Relaxed structures: LiSn3O4

In LiSn3O4 at 20 GPa, every Sn atom was replaced by V, Co, Ge or Mo. Each began in the structure of LiSn3O4, and the atoms and the lattice relaxed at 20 GPa within its symmetry.

LiSn3O4 (Cmmm), at 20 GPa, relaxed in LDA (our DFT code) (doubtful: it relaxed to a cell whose proportions differ from the given one's by over 8%):
{"group": "Cmmm", "cell": {"a": 6.959, "b": 8.737, "c": 3.015}, "sites": [["Li", "2c", 0, 0.5, 0.5], ["O", "4g", 0.2124, 0.5, 0], ["O", "4j", 0, 0.2682, 0.5], ["Sn", "2d", 0, 0, 0.5], ["Sn", "4e", 0.25, 0.25, 0]]}

LiCo3O4 (Cmmm), at 20 GPa, spin-polarized, relaxed in PBE (VASP):
{"group": "Cmmm", "cell": {"a": 5.541, "b": 7.99, "c": 2.852}, "sites": [["Co", "2d", 0, 0, 0.5], ["Co", "4e", 0.25, 0.25, 0], ["Li", "2c", 0, 0.5, 0.5], ["O", "4g", 0.2341, 0, 0], ["O", "4j", 0, 0.2373, 0.5]]}

LiCo3O4 (Cmmm), at 20 GPa, spin-polarized, relaxed in LDA (our DFT code) (doubtful):
{"group": "Cmmm", "cell": {"a": 5.412, "b": 7.763, "c": 2.759}, "sites": [["Co", "2d", 0, 0, 0.5], ["Co", "4e", 0.25, 0.25, 0], ["Li", "2c", 0, 0.5, 0.5], ["O", "4g", 0.2362, 0, 0], ["O", "4j", 0, 0.2393, 0.5]]}

LiGe3O4 (Cmmm), at 20 GPa, relaxed in LDA (our DFT code):
{"group": "Cmmm", "cell": {"a": 6.177, "b": 8.379, "c": 3.031}, "sites": [["Ge", "2d", 0, 0, 0.5], ["Ge", "4e", 0.25, 0.25, 0], ["Li", "2c", 0, 0.5, 0.5], ["O", "4g", 0.2292, 0.5, 0], ["O", "4j", 0, 0.2653, 0.5]]}

LiMo3O4 (Cmmm), at 20 GPa, relaxed in LDA (our DFT code):
{"group": "Cmmm", "cell": {"a": 5.974, "b": 8.732, "c": 2.634}, "sites": [["Li", "2c", 0, 0.5, 0.5], ["Mo", "2d", 0, 0, 0.5], ["Mo", "4e", 0.25, 0.25, 0], ["O", "4g", 0.2371, 0.5, 0], ["O", "4j", 0, 0.3108, 0.5]]}
